Orthorhombic KYCoO3 from first principles

This crystal was derived from KScCuO3 (Imm2; itself made from Sr2CuO3 by substitution) by replacing Sc by Y, then replacing Cu by Pd, then replacing Pd by Co.

PBEsol: plane-wave DFT (our DFT code), gave the structure
MACE-MPA-0: machine-learned potential, relaxed for itself
r2SCAN: meta-GGA DFT (our DFT code), at the PBEsol geometry
BLYP: plane-wave DFT (VASP), at the PBEsol geometry

Computing times, on virtual CPUs of a shared Intel Xeon (Granite Rapids) server
Method | k-points | One run
PBEsol (our DFT code) | 11×11×11 | 2.2 min on 4 CPUs
BLYP (VASP) | 11×11×11 | not given
r2SCAN (our DFT code) | 11×11×11 | 3.8 min on 2 CPUs
HSE06 (our DFT code) | 6×6×6 | 4.6 min on 4 CPUs
MACE-MPA-0 | n/a | under 1 s on 1 CPU
One run is the wall time to compute the 6-atom cell from scratch, at fixed geometry with those k-points, plus any analysis of its bands, orbitals and charges, which differs between methods.

A machine-learned potential finds that this structure, once disturbed, distorts and gains at least 183 meV per atom. The density of states is a broadened average over interpolated bands, and can be 20% or more from the value at the Fermi level itself. Bulk KYCoO3 was computed with parallel spins. At its relaxed geometry under PBEsol, the lower of two antiparallel starts ends within 15 meV per magnetic atom, so the true order is left open.

The crystal is orthorhombic (Imm2). Its primitive cell in extended XYZ format, in Å:
6
Lattice="-3.44 0 0 0 3.7268 0 1.72 -1.8634 -5.925" pbc="T T T"
O -1.72 1.863 -5.708
O -1.72 0 -4.147
O 0 1.863 -1.979
K -1.72 0 -1.702
Y 0 1.863 -4.141
Co 0 1.863 -0.098

Band gap (eV): PBEsol gives 0.00, r2SCAN gives 0.48, BLYP gives 0.00
Formation energy (eV/atom): PBEsol gives −1.981
Spin moment per atom (μB): PBEsol gives 0.17, r2SCAN gives 0.17, BLYP gives 0.17
Volume per atom (Å³): PBEsol gives 12.66, MACE-MPA-0 gives 13.98
Density of states at E_F (states/eV per atom): PBEsol gives 0.55, BLYP gives 0.45

It has no band gap in PBEsol, and the states at the Fermi level are mainly Co d.

At 0 K, MACE-MPA-0 finds it unstable, with imaginary vibration at the zone centre (down to 198i cm⁻¹).